Relaxed structures: MoAl4

Films of MoAl4 were cut with (001), (100), (110) or (101) faces. Each has the bulk's composition, and bare surfaces. Indices refer to the conventional cell of the ordered crystal (I4/m). On the tetragonal axes of the simpler crystal in which Al and Mo aren't told apart, (001) is of the type {001}, (100) is of the type {210}, (110) is of the type {310} and (101) is of the type {215}. The in-plane lattice was held at the bulk's, and all atoms relaxed.

The (001) surface of MoAl4 (I4/m), 10.5 Å film, relaxed in r2SCAN:
30
Lattice="6.5559 0 0 0 6.5559 0 0 0 21.7815" pbc="T T F"
Al 2.019 0.793 6.459
Al 5.762 2.019 6.459
Al 0.793 4.536 6.459
Al 4.536 5.762 6.459
Mo 3.278 3.278 6.682
Mo 0 0 8.166
Al 3.979 1.314 8.282
Al 1.314 2.577 8.282
Al 5.242 3.979 8.282
Al 2.577 5.242 8.282
Al 1.937 0.693 9.999
Al 5.863 1.937 9.999
Al 0.693 4.619 9.999
Al 4.619 5.863 9.999
Mo 3.278 3.278 10.071
Mo 0 0 11.71
Al 3.97 1.341 11.783
Al 1.341 2.585 11.783
Al 5.214 3.97 11.783
Al 2.585 5.214 11.783
Al 1.964 0.701 13.499
Al 5.855 1.964 13.499
Al 0.701 4.592 13.499
Al 4.592 5.855 13.499
Mo 3.278 3.278 13.616
Mo 0 0 15.099
Al 4.071 1.258 15.323
Al 1.258 2.484 15.323
Al 5.297 4.071 15.323
Al 2.484 5.297 15.323

The (001) surface of MoAl4 (I4/m), 10.5 Å film, relaxed in PBEsol:
30
Lattice="6.5489 0 0 0 6.5489 0 0 0 21.7815" pbc="T T F"
Al 2.008 0.823 6.435
Al 5.726 2.008 6.435
Al 0.823 4.541 6.435
Al 4.541 5.726 6.435
Mo 3.274 3.274 6.697
Mo 0 0 8.162
Al 3.973 1.304 8.281
Al 1.304 2.576 8.281
Al 5.245 3.973 8.281
Al 2.576 5.245 8.281
Al 1.932 0.698 9.997
Al 5.851 1.932 9.997
Al 0.698 4.617 9.997
Al 4.617 5.851 9.997
Mo 3.274 3.274 10.071
Mo 0 0 11.711
Al 3.972 1.342 11.785
Al 1.342 2.577 11.785
Al 5.206 3.972 11.785
Al 2.577 5.206 11.785
Al 1.971 0.699 13.5
Al 5.85 1.971 13.5
Al 0.699 4.578 13.5
Al 4.578 5.85 13.5
Mo 3.274 3.274 13.62
Mo 0 0 15.085
Al 4.098 1.266 15.346
Al 1.266 2.451 15.346
Al 5.283 4.098 15.346
Al 2.451 5.283 15.346

The (110) surface of MoAl4 (I4/m), 9.3 Å film, relaxed in r2SCAN:
10
Lattice="3.5075 0 0 -1.7538 4.6357 0 0 0 21.3575" pbc="T T F"
Al 1.754 3.666 6.623
Al 0 1.773 7.428
Mo 0 4.599 8.431
Al 1.754 2.721 9.228
Al 0 0.875 10.248
Al 0 3.761 11.109
Al 1.754 1.915 12.13
Mo 0 0.036 12.926
Al 0 2.863 13.929
Al 1.754 0.97 14.735

The (110) surface of MoAl4 (I4/m), 9.3 Å film, relaxed in PBEsol:
10
Lattice="3.5126 0 0 -1.7563 4.6308 0 0 0 21.3575" pbc="T T F"
Al 1.756 3.683 6.618
Al 0 1.769 7.425
Mo 0 4.593 8.441
Al 1.756 2.711 9.219
Al 0 0.872 10.252
Al 0 3.759 11.106
Al 1.756 1.919 12.139
Mo 0 0.038 12.917
Al 0 2.862 13.933
Al 1.756 0.947 14.739

The (101) surface of MoAl4 (I4/m), 12.4 Å film, relaxed in r2SCAN:
20
Lattice="4.9564 0.0014 0 -0.6219 4.9172 0 0 0 24.7243" pbc="T T F"
Al 3.083 3.54 6.553
Al 0.577 4.811 7.006
Mo 3.706 1.093 7.76
Al 1.321 2.226 8.211
Al 3.959 3.491 8.979
Al 1.655 4.695 9.571
Al -0.116 1.058 10.167
Mo 2.46 2.193 10.812
Al 0.12 3.362 11.465
Al 2.671 4.613 12.023
Al 1.011 0.881 12.701
Al 3.562 2.132 13.26
Mo 1.221 3.301 13.913
Al 3.798 4.436 14.557
Al 2.027 0.8 15.153
Al 4.678 2.004 15.745
Al 2.361 3.268 16.513
Mo -0.024 4.401 16.964
Al 3.104 0.683 17.718
Al 0.598 1.955 18.171

The (101) surface of MoAl4 (I4/m), 12.4 Å film, relaxed in PBEsol:
20
Lattice="4.9526 0 0 -0.6228 4.9133 0 0 0 24.7243" pbc="T T F"
Al 3.114 3.513 6.545
Al 0.596 4.823 6.993
Mo 3.704 1.086 7.769
Al 1.316 2.226 8.204
Al 3.952 3.493 8.978
Al 1.653 4.685 9.571
Al -0.108 1.059 10.167
Mo 2.46 2.187 10.81
Al 0.119 3.355 11.465
Al 2.664 4.609 12.018
Al 1.013 0.88 12.706
Al 3.558 2.134 13.26
Mo 1.217 3.302 13.914
Al 3.785 4.429 14.557
Al 2.025 0.804 15.154
Al 4.677 1.996 15.746
Al 2.361 3.263 16.521
Mo -0.027 4.402 16.955
Al 3.081 0.666 17.731
Al 0.563 1.976 18.18
